Relaxed structures: PbSiGe2

Shear strain was applied to PbSiGe2 between [11-20] and [1-100]. The strain is the decrease of the right angle between them, in hundredths of a radian. Only the atoms relaxed in the strained cells.

PbSiGe2 (P3m1), relaxed in PBEsol:
{"group": "P3m1", "cell": {"a": 4.17, "c": 6.921}, "sites": [["Ge", "1a", 0, 0, 0.9334], ["Ge", "1c", "2/3", "1/3", 0.0442], ["Pb", "1c", "2/3", "1/3", 0.4377], ["Si", "1a", 0, 0, 0.5847]]}

PbSiGe2 (P3m1), +1.2% shear strain between [11-20] and [1-100], relaxed in PBEsol:
4
Lattice="2.1069 3.6243 0 2.0636 -3.5992 0 0 0 -6.9205" pbc="T T T"
Ge 0.004 0 -6.46
Si 0.007 0 -4.047
Pb 2.086 1.217 -3.029
Ge 2.088 1.216 -0.306

PbSiGe2 (P3m1), +2.4% shear strain between [11-20] and [1-100], relaxed in PBEsol:
4
Lattice="2.1286 3.6368 0 2.0419 -3.5867 0 0 0 -6.9205" pbc="T T T"
Ge 0.008 0 -6.46
Si 0.013 0 -4.047
Pb 2.087 1.229 -3.029
Ge 2.091 1.229 -0.305

PbSiGe2 (P3m1), +3.6% shear strain between [11-20] and [1-100], relaxed in PBEsol:
4
Lattice="2.1503 3.6493 0 2.0202 -3.5742 0 0 0 -6.9205" pbc="T T T"
Ge 0.012 -0.001 -6.46
Si 0.02 0 -4.047
Pb 2.089 1.242 -3.029
Ge 2.093 1.242 -0.305
